Relaxed structures: ZrB2

A uniaxial stress strained ZrB2 along [1-100]. Positive strain is tensile. The atoms and the rest of the lattice relaxed, so that the only stress is the imposed one.

ZrB2 (P6/mmm), relaxed in SOGGA (VASP):
{"group": "P6/mmm", "cell": {"a": 3.154, "c": 3.494}, "sites": [["B", "2d", "1/3", "2/3", 0.5], ["Zr", "1a", 0, 0, 0]]}

ZrB2 (P6/mmm), relaxed in SCAN (GPAW):
{"group": "P6/mmm", "cell": {"a": 3.159, "c": 3.543}, "sites": [["B", "2d", "1/3", "2/3", 0.5], ["Zr", "1a", 0, 0, 0]]}

ZrB2 (P6/mmm), relaxed in HSEsol (our DFT code):
{"group": "P6/mmm", "cell": {"a": 3.148, "c": 3.501}, "sites": [["B", "2d", "1/3", "2/3", 0.5], ["Zr", "1a", 0, 0, 0]]}

ZrB2 (P6/mmm), -1% uniaxial strain along [1-100], relaxed in r2SCAN (our DFT code):
{"group": "Cmmm", "cell": {"a": 3.168, "b": 5.431, "c": 3.562}, "sites": [["B", "4j", 0, 0.3335, 0.5], ["Zr", "2a", 0, 0, 0]]}

ZrB2 (P6/mmm), -1% uniaxial strain along [1-100], relaxed in PBEsol (our DFT code):
{"group": "Cmmm", "cell": {"a": 3.156, "b": 5.409, "c": 3.518}, "sites": [["B", "4j", 0, 0.3334, 0.5], ["Zr", "2a", 0, 0, 0]]}

ZrB2 (P6/mmm), -1% uniaxial strain along [1-100], relaxed in SOGGA (VASP):
{"group": "Cmmm", "cell": {"a": 3.155, "b": 5.408, "c": 3.504}, "sites": [["B", "4j", 0, 0.3334, 0.5], ["Zr", "2a", 0, 0, 0]]}

ZrB2 (P6/mmm), -1% uniaxial strain along [1-100], relaxed in HSE06 (our DFT code):
{"group": "Cmmm", "cell": {"a": 3.161, "b": 5.417, "c": 3.532}, "sites": [["B", "4j", 0, 0.3335, 0.5], ["Zr", "2a", 0, 0, 0]]}

ZrB2 (P6/mmm), -1% uniaxial strain along [1-100], relaxed in HSEsol (our DFT code):
{"group": "Cmmm", "cell": {"a": 3.149, "b": 5.398, "c": 3.51}, "sites": [["B", "4j", 0, 0.3334, 0.5], ["Zr", "2a", 0, 0, 0]]}

ZrB2 (P6/mmm), -2% uniaxial strain along [1-100], relaxed in r2SCAN (our DFT code):
{"group": "Cmmm", "cell": {"a": 3.169, "b": 5.376, "c": 3.571}, "sites": [["B", "4j", 0, 0.3336, 0.5], ["Zr", "2a", 0, 0, 0]]}

ZrB2 (P6/mmm), -2% uniaxial strain along [1-100], relaxed in PBEsol (our DFT code):
{"group": "Cmmm", "cell": {"a": 3.157, "b": 5.354, "c": 3.528}, "sites": [["B", "4j", 0, 0.3334, 0.5], ["Zr", "2a", 0, 0, 0]]}

ZrB2 (P6/mmm), -2% uniaxial strain along [1-100], relaxed in SOGGA (VASP):
{"group": "Cmmm", "cell": {"a": 3.156, "b": 5.354, "c": 3.514}, "sites": [["B", "4j", 0, 0.3333, 0.5], ["Zr", "2a", 0, 0, 0]]}

ZrB2 (P6/mmm), -2% uniaxial strain along [1-100], relaxed in HSE06 (our DFT code):
{"group": "Cmmm", "cell": {"a": 3.162, "b": 5.362, "c": 3.541}, "sites": [["B", "4j", 0, 0.3335, 0.5], ["Zr", "2a", 0, 0, 0]]}

ZrB2 (P6/mmm), -2% uniaxial strain along [1-100], relaxed in HSEsol (our DFT code):
{"group": "Cmmm", "cell": {"a": 3.15, "b": 5.344, "c": 3.519}, "sites": [["B", "4j", 0, 0.3335, 0.5], ["Zr", "2a", 0, 0, 0]]}

ZrB2 (P6/mmm), -3% uniaxial strain along [1-100], relaxed in r2SCAN (our DFT code):
{"group": "Cmmm", "cell": {"a": 3.17, "b": 5.321, "c": 3.581}, "sites": [["B", "4j", 0, 0.3336, 0.5], ["Zr", "2a", 0, 0, 0]]}

ZrB2 (P6/mmm), -3% uniaxial strain along [1-100], relaxed in PBEsol (our DFT code):
{"group": "Cmmm", "cell": {"a": 3.158, "b": 5.3, "c": 3.538}, "sites": [["B", "4j", 0, 0.3333, 0.5], ["Zr", "2a", 0, 0, 0]]}

ZrB2 (P6/mmm), -3% uniaxial strain along [1-100], relaxed in SOGGA (VASP):
{"group": "Cmmm", "cell": {"a": 3.157, "b": 5.299, "c": 3.524}, "sites": [["B", "4j", 0, 0.3332, 0.5], ["Zr", "2a", 0, 0, 0]]}

ZrB2 (P6/mmm), -3% uniaxial strain along [1-100], relaxed in LDA (GPAW):
{"group": "Cmmm", "cell": {"a": 3.131, "b": 5.256, "c": 3.512}, "sites": [["B", "4j", 0, 0.3333, 0.5], ["Zr", "2a", 0, 0, 0]]}

ZrB2 (P6/mmm), -3% uniaxial strain along [1-100], relaxed in SCAN (GPAW):
{"group": "Cmmm", "cell": {"a": 3.162, "b": 5.307, "c": 3.572}, "sites": [["B", "4j", 0, 0.3335, 0.5], ["Zr", "2a", 0, 0, 0]]}

ZrB2 (P6/mmm), -3% uniaxial strain along [1-100], relaxed in HSE06 (our DFT code):
{"group": "Cmmm", "cell": {"a": 3.163, "b": 5.308, "c": 3.551}, "sites": [["B", "4j", 0, 0.3335, 0.5], ["Zr", "2a", 0, 0, 0]]}

ZrB2 (P6/mmm), -3% uniaxial strain along [1-100], relaxed in HSEsol (our DFT code):
{"group": "Cmmm", "cell": {"a": 3.151, "b": 5.289, "c": 3.529}, "sites": [["B", "4j", 0, 0.3334, 0.5], ["Zr", "2a", 0, 0, 0]]}

ZrB2 (P6/mmm), -3% uniaxial strain along [1-100], other dimensions held, relaxed in r2SCAN (our DFT code):
{"group": "Cmmm", "cell": {"a": 3.167, "b": 5.321, "c": 3.552}, "sites": [["B", "4j", 0, 0.3336, 0.5], ["Zr", "2a", 0, 0, 0]]}

ZrB2 (P6/mmm), -3% uniaxial strain along [1-100], other dimensions held, relaxed in PBEsol (our DFT code):
{"group": "Cmmm", "cell": {"a": 3.154, "b": 5.3, "c": 3.508}, "sites": [["B", "4j", 0, 0.3333, 0.5], ["Zr", "2a", 0, 0, 0]]}

ZrB2 (P6/mmm), -3% uniaxial strain along [1-100], other dimensions held, relaxed in SOGGA (VASP):
{"group": "Cmmm", "cell": {"a": 3.154, "b": 5.299, "c": 3.494}, "sites": [["B", "4j", 0, 0.3333, 0.5], ["Zr", "2a", 0, 0, 0]]}

ZrB2 (P6/mmm), -3% uniaxial strain along [1-100], other dimensions held, relaxed in HSE06 (our DFT code):
{"group": "Cmmm", "cell": {"a": 3.159, "b": 5.308, "c": 3.523}, "sites": [["B", "4j", 0, 0.3335, 0.5], ["Zr", "2a", 0, 0, 0]]}

ZrB2 (P6/mmm), -3% uniaxial strain along [1-100], other dimensions held, relaxed in HSEsol (our DFT code):
{"group": "Cmmm", "cell": {"a": 3.148, "b": 5.289, "c": 3.502}, "sites": [["B", "4j", 0, 0.3334, 0.5], ["Zr", "2a", 0, 0, 0]]}
